Trigonal TiAsPS6 from first principles

TiAsPS6 was derived from TiP2S6 (R3) by replacing 50% of the P by As in an ordered pattern.

Method
HSE06+D3: hybrid DFT (VASP), gave the structure
G0W0@PBEsol: many-body GW (VASP), at the HSE06+D3 geometry
r2SCAN+D3(BJ): meta-GGA DFT (our DFT code), relaxed for itself

Computing times, on virtual CPUs of a shared AMD EPYC server
Method | k-points | One run
HSE06+D3 (VASP) | 2×2×2 | not given
r2SCAN+D3(BJ) (our DFT code) | 5×5×5 | 47 s on 1 CPU
r2SCAN+D3(BJ)-ATM (our DFT code) | 5×5×5 | 51 s on 1 CPU
MN15-L (VASP) | 5×5×5 | not given
SCAN0 (VASP) | 3×3×3 | not given
G0W0@PBEsol (VASP) | 3×3×3 | not given
evGW0@PBEsol (VASP) | 3×3×3 | not given
PBEsol+DMFT (w2dynamics) | 8×8×8 | not given
One run is the wall time to compute the 9-atom cell from scratch, at fixed geometry with those k-points, plus any analysis of its bands, orbitals and charges, which differs between methods. Semilocal runs correct the energies, forces and stresses of HSE06+D3 (VASP) for a coarse k-mesh, and a single run's time leaves them out. DMFT's k-points and times are for primitive cells, which can have fewer atoms, and one run covers its bands and all the iterations of its loop.

The G0W0@PBEsol gap is rough, as its basis and k-mesh aren't fully converged. The formation energy's elemental references include orthorhombic P and the S8 molecule. HSE06+D3 (VASP): In tests on layered crystals, this functional mostly had a layer's own lattice within 1%, but put the layers 2 to 3% too far apart. The HSE06+D3 k-mesh is coarse, which can put its gap about 0.1 eV off.

Properties
Property | HSE06+D3 | G0W0@PBEsol | r2SCAN+D3(BJ)
Band gap (eV) | 2.23 | 2.54 | 1.41
Formation energy (eV/atom) | n/a | n/a | −0.633
Volume per atom (Å³) | 23.48 | n/a | 22.67
Harmonic-mean electron mass (m_e) | n/a | n/a | 2.303

In HSE06+D3 the gap is indirect. The self-consistent evGW0@PBEsol in the program VASP gives a band gap of 2.91 eV. The machine-learned potential PET-OMAD-S+D3(BJ) disagrees on the volume per atom, giving 20.20 Å³. LDA in the program GPAW disagrees on the harmonic-mean electron mass, giving 1.598 m_e. Dynamical mean-field theory (PBEsol+DMFT in w2dynamics; U = 3.7 eV and J = 0.57 eV on Ti d; a static U of 2 eV on As p and 2 eV on P p and 3 eV on S p) describes the paramagnet at 600 K. Such results depend on U and J, and a gap is typically 0.6 eV off. The paramagnet is an insulator, whose states are 4% Ti d just below the gap and 76% just above. It has a gap of about 1.4 eV and no large unscreened d moment.

Stability
At 0 K, HSE06+D3 finds no imaginary vibration at the zone centre. Its HSE06+D3 energy of mixing from TiP2S6 and TiAs2S6 in the R3 structure is +6 meV/atom.

Structure
The crystal is trigonal (R3). Its primitive cell in POSCAR format:
TiAsPS6
1.0
-6.09 0 0
3.045 -5.2741 0
3.045 1.758 6.5791
As P S Ti
1 1 6 1
Direct
0.445 0.7225 0.1676
0.217 0.6085 0.8255
0.1162 0.239 0.753
0.8757 0.6367 0.753
0.5139 0.8772 0.753
0.1838 0.3833 0.2485
0.448 0.0647 0.2485
0.8652 0.8005 0.2485
0.0012 0.0006 0.0018